Relaxed structures: CoNi2Cu

Superlattices of CoNi2Cu and PtNi2Cu were built with (0001) interfaces. Each has n planes of Co and then n of Pt, and n was varied. Each stands free: its atoms and lattice relaxed, so the two kinds of layer share one in-plane lattice. The two pure crystals are given unstrained, in the same structure.

CoPtNi4Cu2 (P3m1), 2 + 2 superlattice, spin-polarized, relaxed in PBEsol (VASP):
{"group": "P3m1", "cell": {"a": 2.549, "c": 32.628}, "sites": [["Co", "1a", 0, 0, 0.5993], ["Co", "1a", 0, 0, 0.8421], ["Cu", "1c", "2/3", "1/3", 0.0219], ["Cu", "1c", "2/3", "1/3", 0.2792], ["Cu", "1c", "2/3", "1/3", 0.5367], ["Cu", "1c", "2/3", "1/3", 0.7795], ["Ni", "1a", 0, 0, 0.2175], ["Ni", "1a", 0, 0, 0.4747], ["Ni", "1a", 0, 0, 0.7177], ["Ni", "1a", 0, 0, 0.9604], ["Ni", "1c", "2/3", "1/3", 0.1584], ["Ni", "1c", "2/3", "1/3", 0.4156], ["Ni", "1c", "2/3", "1/3", 0.6576], ["Ni", "1c", "2/3", "1/3", 0.9004], ["Pt", "1a", 0, 0, 0.0908], ["Pt", "1a", 0, 0, 0.3481]]}
